Computed properties of Sr2PtZn (P4/mmm)

This crystal was built from Sr2PtZn (R3m) by relaxing it anew from a structure of space group P4/mmm.

How was it computed?
We optimised the atoms and lattice with plane-wave r2SCAN in our DFT code, keeping the symmetry. For comparison we relaxed it with PBEsol (our DFT code).

Computing times, on virtual CPUs of a shared AMD EPYC server
Method | k-points | One run
r2SCAN (our DFT code) | 9×9×5 | 26 s on 1 CPU
PBEsol (our DFT code) | 9×9×5 | 15 s on 1 CPU
rSCAN (VASP) | 9×9×5 | not given
MS-B86bl (VASP) | 9×9×5 | not given
HSE06 (our DFT code) | 7×7×4 | 39 s on 2 CPUs
One run is the wall time to compute the 4-atom cell from scratch, at fixed geometry with those k-points, plus any analysis of its bands, orbitals and charges, which differs between methods.

The plasma energy is the unscreened one, from the bands' slopes on the Fermi surface, which was sampled on a fine grid of its own, and not on the k-mesh. It is not the plasmon's energy, which is shifted by transitions between bands. Among metals that have been measured, Drude fits to optical data mostly come within 10% of such values for simple and noble metals. They are up to about 40% lower for transition metals and their compounds, and lower still for strongly correlated ones. The mean over directions is a root mean square. Spin-orbit coupling can matter with Pt: in tests on metals with 5d elements, it lowered the plasma energy by 5% typically and 17% at most. The resistivity is only the part that phonons cause in a perfect, ordered crystal, by the Boltzmann equation with harmonic phonons and no thermal expansion. In tests, half of 74 compounds measured 1.1 to 2 times r2SCAN's value, or 1.2 to 2.1 times PBEsol's, in part from their defects. A quarter measured more, carbides often several times as much, and a few about a third less than was computed. Spin-orbit coupling is left out, and can matter with Pt: in tests with Ta, W, Re, Ir and Pt, leaving it out put the resistivity 4 to 36% low. The mean over directions is the inverse of the mean conductivity, and is near a polycrystal's value.

Where are the atoms?
The crystal is tetragonal (P4/mmm). Its primitive cell in POSCAR format:
Sr2PtZn
1.0
3.782 0 0
0 3.782 0
0 0 7.4627
Zn Sr Pt
1 2 1
Direct
0.5 0.5 0.5
0 0 0.2325
0 0 0.7675
0.5 0.5 0

What does the calculation predict?
Formation energy (eV/atom): r2SCAN gives −0.488, PBEsol gives −0.402
Volume per atom (Å³): r2SCAN gives 26.69, PBEsol gives 25.66
Resistivity from phonons at 300 K (mean over directions), in μΩ cm: r2SCAN gives 21.5, PBEsol gives 20.8
Drude plasma energy (mean over directions), in eV: r2SCAN gives 5.02, PBEsol gives 5.02

It has no band gap in r2SCAN. It has none in HSE06 either.

What is known of its stability?
At 0 K, r2SCAN finds no imaginary vibration in a supercell of 128 atoms. In r2SCAN another structure, of space group R3m, lies 165 meV/atom lower.